Computed properties of PbHf2SiO8 (Pm)

PbHf2SiO8 was built from SnGe2SiO8 (Pm; itself made from SiO2 by substitution) by replacing Ge by Hf, then replacing Sn by Ti, then replacing Ti by Pb.

Method
VASP relaxed the cell in r2SCAN, with PBE PAW potentials (O, Si, Hf_pv, Pb_d), a 520 eV cutoff, Gaussian smearing of 0.1 eV. That geometry also served for the hybrid PBE0 (VASP).

Computing times, on virtual CPUs of a shared Intel Xeon server
Method | k-points | One run
r2SCAN (VASP) | 7×10×3 | not given
r2SCAN (GPAW) | 7×10×3 | 8.4 min on 8 CPUs
MS2 (GPAW) | 7×10×3 | 8.6 min on 8 CPUs
PBE0 (VASP) | 4×6×2 | not given
One run is the wall time to compute the 12-atom cell from scratch, at fixed geometry with those k-points, plus any analysis of its bands, orbitals and charges, which differs between methods.

A machine-learned potential finds that this structure, once disturbed, distorts and gains at least 78 meV per atom. Spin-orbit coupling is left out of the properties listed below, though the crystal holds Pb.

Structure
data_PbHf2SiO8
_symmetry_space_group_name_H-M 'Pm'
_symmetry_Int_Tables_number 6
_cell_length_a 4.682
_cell_length_b 3.145
_cell_length_c 9.457
_cell_angle_alpha 90
_cell_angle_beta 91.24
_cell_angle_gamma 90
loop_
_atom_site_label
_atom_site_fract_x
_atom_site_fract_y
_atom_site_fract_z
O1 0.746 0 0.3737
O2 0.1758 0.5 0.4231
O3 0.3022 0 0.156
O4 0.8058 0.5 0.0942
O5 0.6839 0 0.8327
O6 0.1953 0.5 0.8946
O7 0.2661 0 0.6347
O8 0.8209 0.5 0.5889
Si1 0.0033 0 0.5061
Hf1 0.9991 0 0.9945
Hf2 0.4923 0.5 0.7323
Pb1 0.5093 0.5 0.2693

Properties
Property | Method and value
Band gap (eV) | r2SCAN gives 1.95, PBE0 gives 3.75
Formation energy (eV/atom) | r2SCAN gives −2.797
Volume per atom (Å³) | r2SCAN gives 11.60
Harmonic-mean electron mass (m_e) | r2SCAN gives 0.479

In r2SCAN the gap is direct; the valence edge is mainly O p; the conduction edge is mainly O p and Pb s.

Stability
At 0 K, the machine-learned potential PET-OMat-S finds it unstable, with imaginary vibration at the zone centre (down to 190i cm⁻¹).